Relaxed structures: Ni3Sn

In Ni3Sn, every Ni atom was replaced by Pt or Au. Each began in the structure of Ni3Sn, and the atoms and the lattice relaxed within its symmetry.

Ni3Sn (Pmmn), relaxed in r2SCAN (VASP):
{"group": "Pmmn", "origin": 2, "cell": {"a": 4.229, "b": 5.287, "c": 4.496}, "sites": [["Ni", "2a", 0.25, 0.25, 0.1958], ["Ni", "4e", 0.25, 0.5021, 0.6695], ["Sn", "2b", 0.25, 0.75, 0.1714]]}

Pt3Sn (Pmmn), unstable to distortion according to a learned potential, relaxed in r2SCAN (VASP):
{"group": "Pmmn", "origin": 2, "cell": {"a": 4.673, "b": 5.743, "c": 4.901}, "sites": [["Pt", "2a", 0.25, 0.25, 0.1962], ["Pt", "4e", 0.25, 0.5, 0.6867], ["Sn", "2b", 0.25, 0.75, 0.1851]]}

Pt3Sn (Pmmn), unstable to distortion according to a learned potential, relaxed in PBEsol (VASP):
{"group": "Pmmn", "origin": 2, "cell": {"a": 4.632, "b": 5.717, "c": 4.88}, "sites": [["Pt", "2a", 0.25, 0.25, 0.1954], ["Pt", "4e", 0.25, 0.5, 0.684], ["Sn", "2b", 0.25, 0.75, 0.1821]]}

Pt3Sn (Pmmn), held on the lattice of Ni3Sn, relaxed in r2SCAN (VASP):
{"group": "Pmmn", "origin": 2, "cell": {"a": 4.229, "b": 5.288, "c": 4.495}, "sites": [["Pt", "2a", 0.25, 0.25, 0.1809], ["Pt", "4e", 0.25, 0.5006, 0.6772], ["Sn", "2b", 0.25, 0.75, 0.1767]]}

Pt3Sn (Pmmn), held on the lattice of Ni3Sn, relaxed in PBEsol (VASP):
{"group": "Pmmn", "origin": 2, "cell": {"a": 4.209, "b": 5.26, "c": 4.488}, "sites": [["Pt", "2a", 0.25, 0.25, 0.181], ["Pt", "4e", 0.25, 0.5006, 0.6764], ["Sn", "2b", 0.25, 0.75, 0.1758]]}
